Relaxed structures: Pt12AgZn3

One point defect at a time was put into Pt12AgZn3: Zn vacancy (site 2 of 2); Ag-on-Pt antisite (site 3 of 5). The perfect cell has 32 atoms. Its lattice was held, and the atoms relaxed.

Pt12AgZn3 (P4/mmm), relaxed in N12 (VASP):
{"group": "P4/mmm", "cell": {"a": 3.909, "c": 15.579}, "sites": [["Ag", "1c", 0.5, 0.5, 0], ["Pt", "1a", 0, 0, 0], ["Pt", "1b", 0, 0, 0.5], ["Pt", "2g", 0, 0, 0.2528], ["Pt", "4i", 0, 0.5, 0.13], ["Pt", "4i", 0, 0.5, 0.3763], ["Zn", "1d", 0.5, 0.5, 0.5], ["Zn", "2h", 0.5, 0.5, 0.2529]]}

A neutral Zn vacancy (site 2 of 2) in Pt12AgZn3 (P4/mmm), 32-atom cell, relaxed in r2SCAN (our DFT code):
{"group": "I4mm", "cell": {"a": 5.54, "c": 31.242}, "sites": [["Ag", "2a", 0, 0, 0.4992], ["Ag", "2a", 0, 0, 0.999], ["Pt", "4b", 0, 0.5, 0.1265], ["Pt", "4b", 0, 0.5, 0.2509], ["Pt", "4b", 0, 0.5, 0.3734], ["Pt", "4b", 0, 0.5, 0.499], ["Pt", "8c", 0.2478, 0.2478, 0.4334], ["Pt", "8c", 0.2481, 0.2481, 0.3132], ["Pt", "8c", 0.2498, 0.2498, 0.1887], ["Pt", "8c", 0.25, 0.25, 0.0647], ["Zn", "2a", 0, 0, 0.1264], ["Zn", "2a", 0, 0, 0.2508], ["Zn", "2a", 0, 0, 0.6266], ["Zn", "2a", 0, 0, 0.7514], ["Zn", "2a", 0, 0, 0.8736]]}

A neutral Zn vacancy (site 2 of 2) in Pt12AgZn3 (P4/mmm), 32-atom cell, relaxed in PBEsol (our DFT code):
{"group": "I4mm", "cell": {"a": 5.508, "c": 31.069}, "sites": [["Ag", "2a", 0, 0, 0.4992], ["Ag", "2a", 0, 0, 0.9989], ["Pt", "4b", 0, 0.5, 0.1263], ["Pt", "4b", 0, 0.5, 0.2509], ["Pt", "4b", 0, 0.5, 0.3736], ["Pt", "4b", 0, 0.5, 0.499], ["Pt", "8c", 0.2478, 0.2478, 0.4337], ["Pt", "8c", 0.248, 0.248, 0.3133], ["Pt", "8c", 0.2498, 0.2498, 0.1886], ["Pt", "8c", 0.25, 0.25, 0.5644], ["Zn", "2a", 0, 0, 0.1263], ["Zn", "2a", 0, 0, 0.2509], ["Zn", "2a", 0, 0, 0.6265], ["Zn", "2a", 0, 0, 0.7514], ["Zn", "2a", 0, 0, 0.8737]]}

A neutral Zn vacancy (site 2 of 2) in Pt12AgZn3 (P4/mmm), 32-atom cell, relaxed in N12 (VASP):
{"group": "I4mm", "cell": {"a": 5.528, "c": 31.158}, "sites": [["Ag", "2a", 0, 0, 0.4992], ["Ag", "2a", 0, 0, 0.9989], ["Pt", "4b", 0, 0.5, 0.1264], ["Pt", "4b", 0, 0.5, 0.251], ["Pt", "4b", 0, 0.5, 0.3735], ["Pt", "4b", 0, 0.5, 0.4989], ["Pt", "8c", 0.2479, 0.2479, 0.4336], ["Pt", "8c", 0.2481, 0.2481, 0.3132], ["Pt", "8c", 0.2499, 0.2499, 0.1886], ["Pt", "8c", 0.2499, 0.2499, 0.0645], ["Zn", "2a", 0, 0, 0.1264], ["Zn", "2a", 0, 0, 0.2507], ["Zn", "2a", 0, 0, 0.6265], ["Zn", "2a", 0, 0, 0.7514], ["Zn", "2a", 0, 0, 0.8736]]}

A neutral Ag-on-Pt antisite (site 3 of 5) in Pt12AgZn3 (P4/mmm), 32-atom cell, relaxed in r2SCAN (our DFT code):
{"group": "I4mm", "cell": {"a": 5.54, "c": 31.242}, "sites": [["Ag", "2a", 0, 0, 0.8734], ["Ag", "4b", 0, 0.5, 0.0001], ["Pt", "2a", 0, 0, 0.1265], ["Pt", "2a", 0, 0, 0.249], ["Pt", "2a", 0, 0, 0.3735], ["Pt", "2a", 0, 0, 0.5015], ["Pt", "2a", 0, 0, 0.6267], ["Pt", "2a", 0, 0, 0.7501], ["Pt", "2a", 0, 0, 0.9997], ["Pt", "8c", 0.2493, 0.2493, 0.4354], ["Pt", "8c", 0.2494, 0.2494, 0.3112], ["Pt", "8c", 0.2497, 0.2497, 0.0654], ["Pt", "8c", 0.2498, 0.2498, 0.688], ["Zn", "4b", 0, 0.5, 0.1265], ["Zn", "4b", 0, 0.5, 0.2499], ["Zn", "4b", 0, 0.5, 0.3735]]}

A neutral Ag-on-Pt antisite (site 3 of 5) in Pt12AgZn3 (P4/mmm), 32-atom cell, relaxed in PBEsol (our DFT code):
{"group": "I4mm", "cell": {"a": 5.508, "c": 31.069}, "sites": [["Ag", "2a", 0, 0, 0.8736], ["Ag", "4b", 0, 0.5, 0.0001], ["Pt", "2a", 0, 0, 0.1263], ["Pt", "2a", 0, 0, 0.2491], ["Pt", "2a", 0, 0, 0.3736], ["Pt", "2a", 0, 0, 0.5013], ["Pt", "2a", 0, 0, 0.6265], ["Pt", "2a", 0, 0, 0.7501], ["Pt", "2a", 0, 0, 0.9997], ["Pt", "8c", 0.2493, 0.2493, 0.4356], ["Pt", "8c", 0.2494, 0.2494, 0.3113], ["Pt", "8c", 0.2498, 0.2498, 0.0651], ["Pt", "8c", 0.2498, 0.2498, 0.688], ["Zn", "4b", 0, 0.5, 0.1264], ["Zn", "4b", 0, 0.5, 0.2499], ["Zn", "4b", 0, 0.5, 0.3736]]}

A neutral Ag-on-Pt antisite (site 3 of 5) in Pt12AgZn3 (P4/mmm), 32-atom cell, relaxed in N12 (VASP):
{"group": "I4mm", "cell": {"a": 5.528, "c": 31.158}, "sites": [["Ag", "2a", 0, 0, 0.8735], ["Ag", "4b", 0, 0.5, 0.0001], ["Pt", "2a", 0, 0, 0.1264], ["Pt", "2a", 0, 0, 0.249], ["Pt", "2a", 0, 0, 0.3736], ["Pt", "2a", 0, 0, 0.5014], ["Pt", "2a", 0, 0, 0.6266], ["Pt", "2a", 0, 0, 0.7501], ["Pt", "2a", 0, 0, 0.9998], ["Pt", "8c", 0.2493, 0.2493, 0.4355], ["Pt", "8c", 0.2494, 0.2494, 0.3112], ["Pt", "8c", 0.2497, 0.2497, 0.0652], ["Pt", "8c", 0.2498, 0.2498, 0.688], ["Zn", "4b", 0, 0.5, 0.1264], ["Zn", "4b", 0, 0.5, 0.2498], ["Zn", "4b", 0, 0.5, 0.3736]]}
